Relaxed structures: Al4HfZrC5

Biaxial strain was applied to Al4HfZrC5 in the (0001) plane. Positive strain is tensile. The atoms and the rest of the lattice relaxed, so that the only stress is the imposed one.

Al4HfZrC5 (R3m), -2.4% biaxial strain in the (0001) plane, relaxed in PBEsol (VASP):
{"group": "R3m", "cell": {"a": 3.241, "c": 41.201}, "sites": [["Al", "3a", 0, 0, 0.0885], ["Al", "3a", 0, 0, 0.1892], ["Al", "3a", 0, 0, 0.8107], ["Al", "3a", 0, 0, 0.9114], ["C", "3a", 0, 0, 0.0007], ["C", "3a", 0, 0, 0.1356], ["C", "3a", 0, 0, 0.2667], ["C", "3a", 0, 0, 0.7329], ["C", "3a", 0, 0, 0.8642], ["Hf", "3a", 0, 0, 0.3662], ["Zr", "3a", 0, 0, 0.6341]]}

Al4HfZrC5 (R3m), -1.2% biaxial strain in the (0001) plane, relaxed in PBEsol (VASP):
{"group": "R3m", "cell": {"a": 3.281, "c": 40.974}, "sites": [["Al", "3a", 0, 0, 0.0884], ["Al", "3a", 0, 0, 0.1893], ["Al", "3a", 0, 0, 0.8106], ["Al", "3a", 0, 0, 0.9115], ["C", "3a", 0, 0, 0.0007], ["C", "3a", 0, 0, 0.1358], ["C", "3a", 0, 0, 0.2667], ["C", "3a", 0, 0, 0.7329], ["C", "3a", 0, 0, 0.864], ["Hf", "3a", 0, 0, 0.3661], ["Zr", "3a", 0, 0, 0.6341]]}

Al4HfZrC5 (R3m), +1.2% biaxial strain in the (0001) plane, relaxed in PBEsol (VASP):
{"group": "R3m", "cell": {"a": 3.361, "c": 40.54}, "sites": [["Al", "3a", 0, 0, 0.0883], ["Al", "3a", 0, 0, 0.1895], ["Al", "3a", 0, 0, 0.8106], ["Al", "3a", 0, 0, 0.9118], ["C", "3a", 0, 0, 0.1362], ["C", "3a", 0, 0, 0.2673], ["C", "3a", 0, 0, 0.7331], ["C", "3a", 0, 0, 0.864], ["C", "3a", 0, 0, 0.9993], ["Hf", "3a", 0, 0, 0.6339], ["Zr", "3a", 0, 0, 0.3658]]}

Al4HfZrC5 (R3m), +2.4% biaxial strain in the (0001) plane, relaxed in PBEsol (VASP):
{"group": "R3m", "cell": {"a": 3.401, "c": 40.33}, "sites": [["Al", "3a", 0, 0, 0.0881], ["Al", "3a", 0, 0, 0.1894], ["Al", "3a", 0, 0, 0.8104], ["Al", "3a", 0, 0, 0.9118], ["C", "3a", 0, 0, 0.0007], ["C", "3a", 0, 0, 0.1361], ["C", "3a", 0, 0, 0.2671], ["C", "3a", 0, 0, 0.7325], ["C", "3a", 0, 0, 0.8637], ["Hf", "3a", 0, 0, 0.366], ["Zr", "3a", 0, 0, 0.6342]]}

Al4HfZrC5 (R3m), +2.4% biaxial strain in the (0001) plane, other dimensions held, relaxed in PBEsol (VASP):
{"group": "R3m", "cell": {"a": 3.401, "c": 40.752}, "sites": [["Al", "3a", 0, 0, 0.0881], ["Al", "3a", 0, 0, 0.1894], ["Al", "3a", 0, 0, 0.8105], ["Al", "3a", 0, 0, 0.9118], ["C", "3a", 0, 0, 0.0007], ["C", "3a", 0, 0, 0.136], ["C", "3a", 0, 0, 0.2672], ["C", "3a", 0, 0, 0.7324], ["C", "3a", 0, 0, 0.8638], ["Hf", "3a", 0, 0, 0.366], ["Zr", "3a", 0, 0, 0.6342]]}
